Relaxed structures from a DFT study of N on C's site in C (Fd-3m)

They can include metastable forms, forms that only their symmetry keeps from distorting, and reference structures, such as a clean host or a free molecule. Many lattices were held, and may come from another functional.

A supercell with the defect (63 C and 1 N atoms, charge -1), relaxed in r2SCAN:
64
Lattice="0 0 7.1222 0 -7.1222 0 7.1222 0 0" pbc="T T T"
N 0.647 -6.879 0.243
C 4.017 -6.678 0.444
C 0.446 -3.127 0.444
C 2.254 -1.364 0.441
C 2.21 -4.92 0.451
C 5.772 -4.882 0.492
C 3.997 -3.107 0.451
C 5.81 -1.32 0.451
C 3.112 -5.788 1.334
C 1.32 -4.021 1.338
C 4.873 -3.982 1.331
C 3.122 -2.232 1.331
C 6.679 -2.222 1.334
C 1.359 -0.469 1.274
C 4.911 -0.43 1.338
C 6.511 -5.621 1.501
C 2.21 -6.671 2.202
C 5.772 -6.63 2.24
C 0.398 -4.882 2.24
C 3.994 -4.892 2.23
C 2.219 -3.12 2.22
C 5.783 -3.104 2.23
C 0.439 -1.32 2.202
C 4.011 -1.329 2.22
C 1.32 -5.784 3.101
C 4.873 -5.791 3.14
C 3.107 -4.006 3.116
C 6.681 -3.982 3.14
C 1.333 -2.22 3.105
C 4.897 -2.216 3.116
C 3.111 -0.443 3.105
C 6.674 -0.43 3.101
C 0.446 -6.678 3.995
C 3.997 -6.671 4.016
C 2.219 -4.902 4.002
C 5.783 -4.892 4.018
C 0.439 -3.107 4.016
C 4.007 -3.117 4.006
C 2.228 -1.338 3.992
C 5.793 -1.329 4.002
C 3.122 -5.791 4.89
C 6.679 -5.788 4.9
C 1.333 -4.017 4.902
C 4.897 -4.006 4.906
C 3.12 -2.23 4.893
C 6.681 -2.232 4.89
C 1.343 -0.452 4.877
C 4.907 -0.443 4.902
C 2.254 -6.681 5.758
C 5.81 -6.671 5.802
C 0.439 -4.92 5.802
C 4.011 -4.902 5.793
C 2.228 -3.13 5.784
C 5.793 -3.12 5.793
C 0.45 -1.364 5.758
C 4.02 -1.338 5.784
C 1.359 -5.848 6.653
C 4.911 -5.784 6.692
C 3.111 -4.017 6.679
C 6.674 -4.021 6.692
C 1.343 -2.245 6.67
C 4.907 -2.22 6.679
C 3.135 -0.452 6.67
C 6.738 -0.469 6.653

A supercell with the defect (215 C and 1 N atoms, charge -1), relaxed in r2SCAN:
216
Lattice="0 0 10.6834 0 -10.6834 0 10.6834 0 0" pbc="T T T"
N 0.651 -10.444 0.239
C 4.012 -10.244 0.439
C 7.576 -10.234 0.45
C 2.208 -8.483 0.45
C 5.786 -8.458 0.447
C 0.441 -6.685 0.45
C 3.999 -6.686 0.446
C 2.226 -4.903 0.444
C 5.783 -4.893 0.447
C 9.348 -4.896 0.447
C 0.451 -3.122 0.439
C 4.018 -3.127 0.442
C 7.576 -3.109 0.446
C 2.262 -1.372 0.435
C 5.793 -1.335 0.444
C 9.374 -1.318 0.45
C 9.33 -8.44 0.495
C 7.547 -6.657 0.453
C 3.112 -9.353 1.33
C 6.675 -9.344 1.339
C 1.317 -7.581 1.34
C 4.892 -7.569 1.336
C 8.428 -7.537 1.336
C 3.11 -5.793 1.336
C 6.665 -5.775 1.336
C 10.235 -5.784 1.339
C 1.337 -4.01 1.333
C 4.899 -4.008 1.333
C 8.459 -4.002 1.336
C 3.135 -2.245 1.328
C 6.683 -2.22 1.336
C 10.243 -2.221 1.33
C 1.362 -0.472 1.27
C 4.9 -0.446 1.333
C 8.472 -0.427 1.34
C 10.07 -9.18 1.503
C 2.208 -10.234 2.2
C 5.786 -10.237 2.225
C 9.33 -10.188 2.243
C 4.001 -8.46 2.224
C 0.395 -8.44 2.243
C 7.554 -8.449 2.234
C 2.216 -6.684 2.224
C 5.779 -6.674 2.228
C 9.339 -6.664 2.234
C 0.444 -4.896 2.225
C 4.004 -4.899 2.224
C 7.564 -4.889 2.228
C 2.229 -3.118 2.219
C 5.789 -3.114 2.224
C 9.35 -3.11 2.224
C 0.441 -1.318 2.2
C 4.009 -1.339 2.219
C 7.574 -1.325 2.224
C 1.317 -9.343 3.102
C 4.892 -9.347 3.114
C 8.428 -9.347 3.146
C 3.108 -7.569 3.114
C 6.668 -7.564 3.12
C 10.237 -7.537 3.146
C 1.33 -5.785 3.12
C 4.891 -5.786 3.116
C 8.454 -5.778 3.12
C 3.115 -4.007 3.114
C 6.676 -4.001 3.116
C 10.238 -4.002 3.114
C 1.336 -2.216 3.1
C 4.897 -2.224 3.114
C 8.459 -2.218 3.114
C 3.106 -0.445 3.1
C 6.675 -0.44 3.12
C 10.233 -0.427 3.102
C 0.441 -10.234 3.998
C 3.999 -10.238 3.998
C 7.547 -10.231 4.027
C 2.216 -8.46 4
C 5.779 -8.456 4.01
C 9.339 -8.449 4.02
C 0.438 -6.657 4.027
C 4.001 -6.678 4.005
C 7.564 -6.674 4.01
C 2.224 -4.896 4.004
C 5.785 -4.895 4.006
C 9.346 -4.889 4.01
C 0.445 -3.109 3.998
C 4.007 -3.116 4.002
C 7.568 -3.111 4.005
C 2.223 -1.333 3.996
C 5.787 -1.334 4.004
C 9.35 -1.325 4
C 3.11 -9.347 4.89
C 6.665 -9.348 4.908
C 10.235 -9.344 4.899
C 1.33 -7.564 4.898
C 4.891 -7.567 4.897
C 8.454 -7.564 4.906
C 3.113 -5.788 4.896
C 6.675 -5.785 4.898
C 10.238 -5.775 4.908
C 1.335 -4.004 4.892
C 4.896 -4.006 4.895
C 8.457 -4.001 4.897
C 3.116 -2.226 4.889
C 6.678 -2.223 4.896
C 10.238 -2.22 4.89
C 1.333 -0.443 4.888
C 4.894 -0.445 4.892
C 8.454 -0.44 4.898
C 2.226 -10.24 5.78
C 5.783 -10.236 5.79
C 9.348 -10.237 5.787
C 0.444 -8.458 5.787
C 4.004 -8.459 5.785
C 7.564 -8.456 5.794
C 2.224 -6.68 5.787
C 5.785 -6.677 5.788
C 9.346 -6.674 5.794
C 0.443 -4.893 5.79
C 4.006 -4.899 5.785
C 7.568 -4.895 5.788
C 2.227 -3.118 5.779
C 5.789 -3.116 5.785
C 9.35 -3.114 5.785
C 0.447 -1.335 5.78
C 4.008 -1.337 5.779
C 7.57 -1.334 5.787
C 1.337 -9.35 6.674
C 4.899 -9.35 6.675
C 8.459 -9.347 6.682
C 3.115 -7.57 6.676
C 6.676 -7.567 6.682
C 10.238 -7.569 6.682
C 1.335 -5.791 6.68
C 4.896 -5.788 6.677
C 8.457 -5.786 6.682
C 3.117 -4.01 6.674
C 6.679 -4.006 6.677
C 10.24 -4.008 6.675
C 1.339 -2.231 6.667
C 4.9 -2.227 6.674
C 8.46 -2.224 6.676
C 3.121 -0.448 6.667
C 6.681 -0.445 6.68
C 10.241 -0.446 6.674
C 0.451 -10.244 7.561
C 4.018 -10.242 7.556
C 7.576 -10.238 7.574
C 2.229 -8.464 7.565
C 5.789 -8.459 7.57
C 9.35 -8.46 7.573
C 0.445 -6.686 7.574
C 4.007 -6.682 7.567
C 7.568 -6.678 7.573
C 2.227 -4.904 7.565
C 5.789 -4.899 7.567
C 9.35 -4.899 7.57
C 0.449 -3.127 7.556
C 4.011 -3.12 7.563
C 7.572 -3.116 7.567
C 2.234 -1.343 7.554
C 5.794 -1.337 7.565
C 9.355 -1.339 7.565
C 3.135 -9.356 8.439
C 10.246 -2.245 8.439
C 1.349 -0.458 8.436
C 10.243 -9.353 8.462
C 6.683 -9.347 8.463
C 1.336 -7.583 8.468
C 4.897 -7.57 8.459
C 8.459 -7.569 8.465
C 3.116 -5.795 8.458
C 6.678 -5.788 8.461
C 10.238 -5.793 8.463
C 1.339 -4.016 8.453
C 4.9 -4.01 8.456
C 8.46 -4.007 8.459
C 3.123 -2.233 8.451
C 6.685 -2.226 8.458
C 4.906 -0.448 8.453
C 8.473 -0.445 8.468
C 2.262 -10.248 9.312
C 5.793 -10.24 9.348
C 4.009 -8.464 9.344
C 5.787 -6.68 9.35
C 0.447 -4.903 9.348
C 4.008 -4.904 9.346
C 7.57 -4.896 9.35
C 2.234 -3.13 9.34
C 5.794 -3.118 9.346
C 9.355 -3.118 9.344
C 0.455 -1.372 9.312
C 4.02 -1.343 9.34
C 9.374 -10.234 9.366
C 0.441 -8.483 9.366
C 7.574 -8.46 9.358
C 2.223 -6.688 9.35
C 9.35 -6.684 9.358
C 7.578 -1.333 9.35
C 1.362 -9.413 10.211
C 4.9 -9.35 10.237
C 3.106 -7.583 10.238
C 6.675 -7.564 10.244
C 1.333 -5.795 10.241
C 4.894 -5.791 10.239
C 8.454 -5.785 10.244
C 3.121 -4.016 10.235
C 6.681 -4.004 10.239
C 10.241 -4.01 10.237
C 1.349 -2.247 10.225
C 4.906 -2.231 10.235
C 8.473 -2.216 10.238
C 3.137 -0.458 10.225
C 10.303 -0.472 10.211
C 6.685 -0.443 10.241
C 8.472 -9.343 10.257
C 10.233 -7.581 10.257

A supercell with the defect (63 C and 1 N atoms, charge -1), relaxed in HSE06 with r2SCAN's correction to the forces for the k-mesh:
64
Lattice="0 0 7.0868 0 -7.0868 0 7.0868 0 0" pbc="T T T"
N 0.652 -6.853 0.234
C 3.999 -6.647 0.44
C 2.201 -4.898 0.446
C 0.446 -3.113 0.44
C 3.979 -3.093 0.447
C 2.246 -1.36 0.437
C 5.784 -1.315 0.446
C 5.744 -4.858 0.484
C 3.098 -5.76 1.327
C 1.315 -4.001 1.332
C 4.848 -3.962 1.324
C 3.108 -2.222 1.325
C 6.646 -2.212 1.327
C 1.352 -0.467 1.268
C 4.887 -0.429 1.332
C 6.48 -5.594 1.493
C 2.201 -6.641 2.189
C 5.744 -6.603 2.229
C 0.402 -4.858 2.229
C 3.977 -4.871 2.216
C 2.211 -3.107 2.207
C 5.756 -3.091 2.216
C 0.44 -1.315 2.189
C 3.992 -1.325 2.207
C 1.315 -5.755 3.086
C 4.848 -5.763 3.124
C 3.092 -3.987 3.1
C 6.649 -3.962 3.124
C 1.327 -2.21 3.089
C 4.872 -2.206 3.1
C 3.095 -0.441 3.089
C 6.641 -0.429 3.086
C 0.446 -6.647 3.974
C 3.979 -6.64 3.993
C 2.211 -4.88 3.98
C 5.756 -4.871 3.996
C 0.439 -3.093 3.993
C 3.989 -3.103 3.984
C 2.219 -1.333 3.97
C 5.766 -1.325 3.98
C 3.108 -5.762 4.865
C 6.646 -5.76 4.875
C 1.327 -3.998 4.877
C 4.872 -3.987 4.88
C 3.104 -2.219 4.868
C 6.648 -2.222 4.865
C 1.336 -0.45 4.853
C 4.883 -0.441 4.877
C 2.246 -6.65 5.727
C 0.449 -1.36 5.727
C 5.784 -6.641 5.772
C 0.44 -4.898 5.772
C 3.992 -4.88 5.762
C 2.219 -3.116 5.753
C 5.766 -3.107 5.762
C 4.002 -1.333 5.753
C 1.352 -5.819 6.62
C 3.095 -3.998 6.646
C 1.336 -2.234 6.636
C 4.883 -2.21 6.646
C 3.119 -0.45 6.636
C 6.705 -0.467 6.62
C 4.887 -5.755 6.658
C 6.641 -4.001 6.658

A supercell with the defect (63 C and 1 N atoms, charge -1), relaxed in PBEsol with r2SCAN's correction to the forces for the k-mesh:
64
Lattice="0 0 7.1099 0 -7.1099 0 7.1099 0 0" pbc="T T T"
N 0.643 -6.864 0.246
C 4.012 -6.669 0.441
C 2.209 -4.913 0.448
C 0.448 -3.123 0.441
C 3.992 -3.103 0.447
C 2.251 -1.363 0.437
C 5.802 -1.32 0.448
C 5.764 -4.875 0.484
C 3.108 -5.779 1.331
C 1.321 -4.014 1.336
C 4.866 -3.977 1.329
C 3.117 -2.229 1.33
C 6.668 -2.219 1.331
C 1.356 -0.467 1.273
C 4.903 -0.432 1.336
C 6.501 -5.612 1.497
C 2.209 -6.662 2.197
C 5.764 -6.626 2.235
C 0.405 -4.875 2.235
C 3.991 -4.887 2.223
C 2.218 -3.117 2.214
C 5.776 -3.102 2.223
C 0.441 -1.32 2.197
C 4.006 -1.33 2.214
C 1.321 -5.774 3.096
C 4.866 -5.781 3.133
C 3.103 -4 3.11
C 6.67 -3.977 3.133
C 1.332 -2.217 3.1
C 4.889 -2.214 3.11
C 3.106 -0.443 3.1
C 6.663 -0.432 3.096
C 0.448 -6.669 3.987
C 3.992 -6.663 4.007
C 2.218 -4.896 3.993
C 5.776 -4.887 4.008
C 0.442 -3.103 4.007
C 4.003 -3.114 3.996
C 2.227 -1.338 3.983
C 5.785 -1.33 3.993
C 3.117 -5.78 4.881
C 6.668 -5.779 4.891
C 1.332 -4.01 4.893
C 4.889 -4 4.896
C 3.115 -2.226 4.884
C 6.669 -2.229 4.881
C 1.34 -0.452 4.869
C 4.899 -0.443 4.893
C 2.251 -6.673 5.747
C 0.451 -1.363 5.747
C 5.802 -6.662 5.79
C 0.441 -4.913 5.79
C 4.006 -4.896 5.78
C 2.227 -3.127 5.772
C 5.785 -3.117 5.78
C 4.015 -1.338 5.772
C 1.356 -5.837 6.643
C 6.726 -0.467 6.643
C 4.903 -5.774 6.678
C 3.106 -4.01 6.667
C 6.663 -4.014 6.678
C 1.34 -2.241 6.658
C 4.899 -2.217 6.667
C 3.13 -0.452 6.658
